Relaxed structures: KNaSr2Cl6

Biaxial strain was applied to KNaSr2Cl6 in the (10-10) plane. Positive strain is tensile. The atoms and the rest of the lattice relaxed, so that the only stress is the imposed one.

KNaSr2Cl6 (R3), relaxed in PBEsol (VASP):
{"group": "R3", "cell": {"a": 7.379, "c": 19.38}, "sites": [["Cl", "9b", 0.0275, 0.358, 0.7818], ["Cl", "9b", 0.0656, 0.6999, 0.2787], ["K", "3a", 0, 0, 0.9994], ["Na", "3a", 0, 0, 0.5105], ["Sr", "3a", 0, 0, 0.2085], ["Sr", "3a", 0, 0, 0.7141]]}

KNaSr2Cl6 (R3), -0.8% biaxial strain in the (10-10) plane, relaxed in HSE06 (VASP):
10
Lattice="6.5277 3.6952 2.1608 6.5277 -3.6954 2.1612 6.5356 0.0002 -4.3456" pbc="T T T"
Cl 8.796 -1.152 -2.354
Cl 11.991 0.857 -1.975
Sr 4.077 0.002 0.003
Na 10.005 -0.002 -0.019
Sr 13.98 -0.006 -0.01
Cl 8.792 2.58 0.142
Cl 11.984 -2.126 0.202
Cl 11.988 1.232 1.726
Cl 8.796 -1.394 2.187
K 13.04 0.008 4.312

KNaSr2Cl6 (R3), -0.8% biaxial strain in the (10-10) plane, relaxed in PBEsol (VASP):
10
Lattice="6.4056 3.6599 2.1404 6.4056 -3.66 2.1407 6.4142 0.0002 -4.3069" pbc="T T T"
Cl 8.622 -1.123 -2.341
Cl 11.77 0.851 -1.948
Sr 4.017 0.003 0.003
Na 9.807 -0.003 -0.021
Sr 13.74 -0.007 -0.011
Cl 11.764 -2.101 0.19
Cl 8.619 2.554 0.159
Cl 11.767 1.209 1.706
Cl 8.624 -1.392 2.154
K 12.791 0.008 4.271

KNaSr2Cl6 (R3), -0.8% biaxial strain in the (10-10) plane, relaxed in r2SCAN (VASP):
10
Lattice="6.4649 3.6787 2.1504 6.4649 -3.6787 2.1505 6.4743 0 -4.3293" pbc="T T T"
Cl 8.703 -1.119 -2.325
Cl 11.87 0.872 -1.956
Sr 4.047 0.003 0.002
Na 9.915 -0.001 -0.021
Sr 13.866 -0.008 -0.014
Cl 11.863 -2.117 0.175
Cl 8.698 2.536 0.154
Cl 11.868 1.207 1.725
K 6.465 -3.67 2.14
Cl 8.703 -1.381 2.138

KNaSr2Cl6 (R3), -1.6% biaxial strain in the (10-10) plane, relaxed in HSE06 (VASP):
10
Lattice="6.4722 3.6652 2.1704 6.4722 -3.6659 2.1716 6.4887 0.0007 -4.3909" pbc="T T T"
Cl 8.726 -1.127 -2.388
Cl 11.897 0.844 -2
Sr 4.052 0.005 0.005
Na 9.919 -0.004 -0.04
Sr 13.878 -0.013 -0.021
Cl 8.717 2.561 0.142
Cl 11.884 -2.127 0.181
Cl 11.893 1.209 1.722
Cl 8.725 -1.365 2.193
K 12.921 0.017 4.322

KNaSr2Cl6 (R3), -1.6% biaxial strain in the (10-10) plane, relaxed in PBEsol (VASP):
10
Lattice="6.3508 3.6302 2.15 6.3508 -3.6307 2.1508 6.3688 0.0005 -4.3547" pbc="T T T"
Cl 8.552 -1.098 -2.378
Cl 11.679 0.837 -1.973
Sr 3.993 0.006 0.005
Na 9.722 -0.006 -0.042
Sr 13.64 -0.014 -0.024
Cl 11.665 -2.103 0.166
Cl 8.544 2.537 0.159
Cl 11.673 1.186 1.7
Cl 8.555 -1.362 2.16
K 12.671 0.017 4.28

KNaSr2Cl6 (R3), -1.6% biaxial strain in the (10-10) plane, relaxed in r2SCAN (VASP):
10
Lattice="6.4093 3.6489 2.1597 6.4093 -3.6492 2.1602 6.4289 0.0003 -4.3781" pbc="T T T"
Cl 8.633 -1.094 -2.364
Cl 11.777 0.858 -1.983
Sr 4.024 0.005 0.004
Na 9.827 -0.002 -0.042
Sr 13.765 -0.016 -0.028
Cl 11.763 -2.12 0.15
Cl 8.621 2.518 0.155
Cl 11.775 1.184 1.716
K 6.4 -3.631 2.139
Cl 8.634 -1.35 2.144

KNaSr2Cl6 (R3), -2.4% biaxial strain in the (10-10) plane, relaxed in HSE06 (VASP):
10
Lattice="6.4162 3.6356 2.1799 6.4162 -3.6358 2.1803 6.4427 0.0002 -4.4379" pbc="T T T"
Cl 8.656 -1.104 -2.424
Cl 11.804 0.831 -2.026
Na 9.83 -0.008 -0.061
Sr 4.028 0.008 0.006
Sr 13.775 -0.02 -0.035
Cl 8.64 2.542 0.142
Cl 11.781 -2.128 0.155
Cl 11.799 1.187 1.715
K 6.384 -3.608 2.152
Cl 8.655 -1.336 2.199

KNaSr2Cl6 (R3), -2.4% biaxial strain in the (10-10) plane, relaxed in PBEsol (VASP):
10
Lattice="6.2956 3.6006 2.159 6.2956 -3.6013 2.1601 6.3241 0.0007 -4.4035" pbc="T T T"
Cl 8.482 -1.073 -2.417
Cl 11.587 0.823 -2.001
Na 9.636 -0.011 -0.065
Sr 3.97 0.009 0.007
Sr 13.54 -0.023 -0.039
Cl 11.566 -2.106 0.141
Cl 8.469 2.52 0.158
Cl 11.58 1.163 1.692
Cl 8.486 -1.33 2.165
K 12.552 0.027 4.289

KNaSr2Cl6 (R3), -2.4% biaxial strain in the (10-10) plane, relaxed in r2SCAN (VASP):
10
Lattice="6.3538 3.6191 2.1692 6.3538 -3.6196 2.1701 6.3835 0.0005 -4.427" pbc="T T T"
Cl 8.564 -1.07 -2.403
Cl 11.685 0.844 -2.009
Na 9.739 -0.006 -0.063
Sr 4.002 0.008 0.006
Sr 13.664 -0.025 -0.042
Cl 11.662 -2.122 0.125
Cl 8.545 2.501 0.155
Cl 11.682 1.162 1.708
K 6.335 -3.591 2.139
Cl 8.565 -1.32 2.15

KNaSr2Cl6 (R3), -2.4% biaxial strain in the (10-10) plane, other dimensions held, relaxed in HSE06 (VASP):
10
Lattice="6.425 3.6357 2.1507 6.425 -3.6357 2.1507 6.425 0 -4.3014" pbc="T T T"
Cl 8.632 -1.092 -2.295
Cl 11.797 0.855 -1.934
Sr 4.02 0.004 0.014
Na 9.846 -0.005 -0.012
Sr 13.78 -0.01 0.011
Cl 11.789 -2.106 0.19
Cl 8.644 2.509 0.166
Cl 11.79 1.185 1.739
K 6.416 -3.623 2.134
Cl 8.649 -1.352 2.138

KNaSr2Cl6 (R3), -2.4% biaxial strain in the (10-10) plane, other dimensions held, relaxed in PBEsol (VASP):
10
Lattice="6.3051 3.6009 2.1301 6.3051 -3.6009 2.1301 6.3051 0 -4.2602" pbc="T T T"
Cl 8.455 -1.059 -2.279
Cl 11.583 0.847 -1.905
Sr 3.962 0.004 0.015
Na 9.654 -0.006 -0.013
Sr 13.549 -0.011 0.012
Cl 11.574 -2.079 0.181
Cl 8.471 2.481 0.186
Cl 11.573 1.163 1.719
Cl 8.476 -1.353 2.102
K 12.59 0.012 4.243

KNaSr2Cl6 (R3), -2.4% biaxial strain in the (10-10) plane, other dimensions held, relaxed in r2SCAN (VASP):
10
Lattice="6.3637 3.6193 2.141 6.3637 -3.6193 2.141 6.3637 0 -4.282" pbc="T T T"
Cl 8.533 -1.055 -2.26
Cl 11.68 0.867 -1.913
Sr 3.985 0.005 0.016
Na 9.776 -0.004 -0.016
Sr 13.671 -0.012 0.012
Cl 11.671 -2.097 0.17
Cl 8.547 2.46 0.183
Cl 11.672 1.163 1.739
K 6.364 -3.606 2.124
Cl 8.552 -1.339 2.087
